Relaxed structures: Nb3Pt

In Nb3Pt, one Nb atom in 24 was replaced by Hf or W. All runs used one cell of 32 atoms, in which the atoms and the lattice relaxed.

Hf substituting for Nb in Nb3Pt (Pm-3n), 1 in 24, relaxed in r2SCAN:
{"group": "I-4m2", "cell": {"a": 10.351, "c": 10.378}, "sites": [["Hf", "2a", 0, 0, 0], ["Nb", "2b", 0, 0, 0.5], ["Nb", "2c", 0, 0.5, 0.25], ["Nb", "2d", 0, 0.5, 0.75], ["Nb", "4e", 0, 0, 0.2572], ["Nb", "4f", 0, 0.5, 0.5005], ["Nb", "16j", 0.1248, 0.2505, 0.6267], ["Nb", "16j", 0.1251, 0.2513, 0.1266], ["Pt", "8i", 0, 0.2497, 0.8777], ["Pt", "8i", 0, 0.2501, 0.3775]]}

Hf substituting for Nb in Nb3Pt (Pm-3n), 1 in 24, relaxed in PBEsol:
{"group": "I-4m2", "cell": {"a": 10.275, "c": 10.298}, "sites": [["Hf", "2a", 0, 0, 0], ["Nb", "2b", 0, 0, 0.5], ["Nb", "2c", 0, 0.5, 0.25], ["Nb", "2d", 0, 0.5, 0.75], ["Nb", "4e", 0, 0, 0.2564], ["Nb", "4f", 0, 0.5, 0.5005], ["Nb", "16j", 0.1248, 0.2504, 0.6261], ["Nb", "16j", 0.1251, 0.2514, 0.1262], ["Pt", "8i", 0, 0.2498, 0.8766], ["Pt", "8i", 0, 0.25, 0.3767]]}

W substituting for Nb in Nb3Pt (Pm-3n), 1 in 24, relaxed in r2SCAN:
{"group": "I-4m2", "cell": {"a": 10.327, "c": 10.331}, "sites": [["Nb", "2b", 0, 0, 0.5], ["Nb", "2c", 0, 0.5, 0.25], ["Nb", "2d", 0, 0.5, 0.75], ["Nb", "4e", 0, 0, 0.2476], ["Nb", "4f", 0, 0.5, 0.0006], ["Nb", "16j", 0.1245, 0.2463, 0.1232], ["Nb", "16j", 0.1254, 0.2485, 0.6237], ["Pt", "8i", 0, 0.2522, 0.3733], ["Pt", "8i", 0, 0.253, 0.8727], ["W", "2a", 0, 0, 0]]}

W substituting for Nb in Nb3Pt (Pm-3n), 1 in 24, relaxed in PBEsol:
{"group": "I-4m2", "cell": {"a": 10.249, "c": 10.256}, "sites": [["Nb", "2b", 0, 0, 0.5], ["Nb", "2c", 0, 0.5, 0.25], ["Nb", "2d", 0, 0.5, 0.75], ["Nb", "4e", 0, 0, 0.248], ["Nb", "4f", 0, 0.5, 0.0004], ["Nb", "16j", 0.1246, 0.2471, 0.1236], ["Nb", "16j", 0.1253, 0.2491, 0.6241], ["Pt", "8i", 0, 0.2513, 0.3739], ["Pt", "8i", 0, 0.2517, 0.8736], ["W", "2a", 0, 0, 0]]}
